Computed properties of TaNb4Si3 (I4/mcm)

The starting structure is a calculated one from the Alexandria database (agm006095031).

Structure relaxed by r2SCAN in our DFT code. Also run on that structure: the hybrid HSE06 (our DFT code). Relaxed separately: PBEsol (our DFT code).

Computing times, on virtual CPUs of a shared AMD EPYC server
Method | k-points | One run
r2SCAN (our DFT code) | 7×7×7 | 1.7 min on 1 CPU
r2SCAN (VASP) | 7×7×7 | not given
PBEsol (our DFT code) | 7×7×7 | 2.4 min on 1 CPU
r2SCAN+SOC (our DFT code) | 7×7×7 | 2.4 min on 2 CPUs
HSE06 (our DFT code) | 7×7×7 | 46 s on 16 CPUs
HSEsol (our DFT code) | 7×7×7 | 52 s on 16 CPUs
One run is the wall time to compute the 16-atom cell from scratch, at fixed geometry with those k-points, plus any analysis of its bands, orbitals and charges, which differs between methods.

HSE06 tends to make a metal's bands too wide and its moments too large, so a GGA is often nearer to measurement. The density of states is a broadened average over interpolated bands, and can be 20% or more from the value at the Fermi level itself.

The crystal is tetragonal (I4/mcm). Its primitive cell in POSCAR format:
TaNb4Si3
1.0
-5.0104 5.0104 2.5461
5.0104 -5.0104 2.5461
5.0104 5.0104 -2.5461
Si Nb Ta
6 8 2
Direct
0.75 0.75 0
0.25 0.25 0
0.1638 0.6638 0.8276
0.8362 0.3362 0.1724
0.6638 0.8362 0.5
0.3362 0.1638 0.5
0.7197 0.5761 0.2958
0.2803 0.4239 0.7042
0.5761 0.2803 0.8564
0.4239 0.7197 0.1436
0.7803 0.0761 0.8564
0.2197 0.9239 0.1436
0.9239 0.7803 0.7042
0.0761 0.2197 0.2958
0.25 0.75 0.5
0.75 0.25 0.5

Property | Method and value
Formation energy (eV/atom) | r2SCAN gives −0.683, PBEsol gives −0.696
Volume per atom (Å³) | r2SCAN gives 15.98, PBEsol gives 15.70
Bulk modulus (GPa) | PBEsol gives 208
Density of states within 0.4 eV of E_F (states/eV per atom) | r2SCAN gives 0.51, HSE06 gives 0.41, PBEsol gives 0.55
Shear modulus (GPa) | PBEsol gives 117
Debye temperature from elasticity (K) | PBEsol gives 492

It has no band gap in r2SCAN, and the states at the Fermi level are mainly Nb d. It has none in HSE06 or HSEsol either.

At 0 K, PBEsol finds no imaginary vibration at the zone centre.